Relaxed structures: In3Al3P5Sb

In In3Al3P5Sb, one Al atom in 12 (site 2 of 3) was replaced by Ge or Pb. All runs used one cell of 48 atoms, in which the atoms and the lattice relaxed.

Ge substituting for Al (site 2 of 3) in In3Al3P5Sb (P3m1), 1 in 12, relaxed in r2SCAN:
{"group": "P3m1", "cell": {"a": 8.181, "c": 20.278}, "sites": [["Al", "1b", "1/3", "2/3", 0.1655], ["Al", "1b", "1/3", "2/3", 0.6726], ["Al", "3d", 0.3332, 0.1666, 0.6725], ["Al", "3d", 0.3358, 0.1679, 0.1646], ["Al", "3d", 0.5012, 0.0023, 0.3162], ["Ge", "1a", 0, 0, 0.3142], ["In", "1a", 0, 0, 0.8338], ["In", "1c", "2/3", "1/3", 0.0026], ["In", "1c", "2/3", "1/3", 0.5132], ["In", "3d", 0.0004, 0.5002, 0.8335], ["In", "3d", 0.1667, 0.3335, 0.0043], ["In", "3d", 0.1672, 0.3343, 0.5131], ["P", "1a", 0, 0, 0.9594], ["P", "1b", "1/3", "2/3", 0.2831], ["P", "1b", "1/3", "2/3", 0.7886], ["P", "1c", "2/3", "1/3", 0.1286], ["P", "1c", "2/3", "1/3", 0.6386], ["P", "3d", 0.0009, 0.5004, 0.9589], ["P", "3d", 0.1666, 0.3332, 0.1311], ["P", "3d", 0.1668, 0.3335, 0.6387], ["P", "3d", 0.3333, 0.1666, 0.7888], ["P", "3d", 0.3466, 0.1733, 0.2815], ["Sb", "1a", 0, 0, 0.4478], ["Sb", "3d", 0.5003, 0.0005, 0.4474]]}

Ge substituting for Al (site 2 of 3) in In3Al3P5Sb (P3m1), 1 in 12, relaxed in PBEsol:
{"group": "P3m1", "cell": {"a": 8.14, "c": 20.236}, "sites": [["Al", "1b", "1/3", "2/3", 0.165], ["Al", "1b", "1/3", "2/3", 0.6732], ["Al", "3d", 0.3334, 0.1667, 0.6728], ["Al", "3d", 0.3361, 0.1681, 0.1641], ["Al", "3d", 0.5013, 0.0026, 0.315], ["Ge", "1a", 0, 0, 0.3135], ["In", "1a", 0, 0, 0.8342], ["In", "1c", "2/3", "1/3", 0.0025], ["In", "1c", "2/3", "1/3", 0.5135], ["In", "3d", 0.0004, 0.5002, 0.8339], ["In", "3d", 0.1667, 0.3334, 0.5143], ["In", "3d", 0.1668, 0.3335, 0.0044], ["P", "1a", 0, 0, 0.9595], ["P", "1b", "1/3", "2/3", 0.2829], ["P", "1b", "1/3", "2/3", 0.7892], ["P", "1c", "2/3", "1/3", 0.1281], ["P", "1c", "2/3", "1/3", 0.6386], ["P", "3d", 0.0009, 0.5005, 0.9589], ["P", "3d", 0.1666, 0.3331, 0.1308], ["P", "3d", 0.167, 0.3339, 0.6394], ["P", "3d", 0.3334, 0.1667, 0.7892], ["P", "3d", 0.3458, 0.1729, 0.2811], ["Sb", "1a", 0, 0, 0.4475], ["Sb", "3d", 0.0004, 0.5002, 0.447]]}

Pb substituting for Al (site 2 of 3) in In3Al3P5Sb (P3m1), 1 in 12, relaxed in r2SCAN:
{"group": "P3m1", "cell": {"a": 8.206, "c": 20.414}, "sites": [["Al", "1b", "1/3", "2/3", 0.1639], ["Al", "1b", "1/3", "2/3", 0.6768], ["Al", "3d", 0.3341, 0.167, 0.673], ["Al", "3d", 0.3384, 0.1692, 0.1617], ["Al", "3d", 0.5012, 0.0023, 0.3146], ["In", "1a", 0, 0, 0.8333], ["In", "1c", "2/3", "1/3", 0.0001], ["In", "1c", "2/3", "1/3", 0.5122], ["In", "3d", 0.1667, 0.3334, 0.0033], ["In", "3d", 0.1737, 0.3475, 0.5169], ["In", "3d", 0.5002, 0.0004, 0.8338], ["P", "1a", 0, 0, 0.9585], ["P", "1b", "1/3", "2/3", 0.2814], ["P", "1b", "1/3", "2/3", 0.7914], ["P", "1c", "2/3", "1/3", 0.1244], ["P", "1c", "2/3", "1/3", 0.6376], ["P", "3d", 0.0013, 0.5006, 0.9582], ["P", "3d", 0.1666, 0.3332, 0.1296], ["P", "3d", 0.1688, 0.3376, 0.6415], ["P", "3d", 0.3339, 0.1669, 0.7889], ["P", "3d", 0.3638, 0.1819, 0.2771], ["Pb", "1a", 0, 0, 0.3206], ["Sb", "1a", 0, 0, 0.4654], ["Sb", "3d", 0.5001, 0.0002, 0.4463]]}

Pb substituting for Al (site 2 of 3) in In3Al3P5Sb (P3m1), 1 in 12, relaxed in PBEsol:
{"group": "P3m1", "cell": {"a": 8.166, "c": 20.367}, "sites": [["Al", "1b", "1/3", "2/3", 0.1634], ["Al", "1b", "1/3", "2/3", 0.6774], ["Al", "3d", 0.3342, 0.1671, 0.6731], ["Al", "3d", 0.3385, 0.1692, 0.1611], ["Al", "3d", 0.501, 0.0019, 0.3138], ["In", "1a", 0, 0, 0.8335], ["In", "1c", "2/3", "1/3", 0], ["In", "1c", "2/3", "1/3", 0.5125], ["In", "3d", 0.1667, 0.3334, 0.0033], ["In", "3d", 0.1737, 0.3475, 0.5179], ["In", "3d", 0.5003, 0.0006, 0.8341], ["P", "1a", 0, 0, 0.9585], ["P", "1b", "1/3", "2/3", 0.2812], ["P", "1b", "1/3", "2/3", 0.792], ["P", "1c", "2/3", "1/3", 0.124], ["P", "1c", "2/3", "1/3", 0.6376], ["P", "3d", 0.0013, 0.5006, 0.9582], ["P", "3d", 0.1666, 0.3332, 0.1293], ["P", "3d", 0.1689, 0.3378, 0.6422], ["P", "3d", 0.334, 0.167, 0.7891], ["P", "3d", 0.3631, 0.1816, 0.2766], ["Pb", "1a", 0, 0, 0.3202], ["Sb", "1a", 0, 0, 0.465], ["Sb", "3d", 0.0005, 0.5002, 0.446]]}
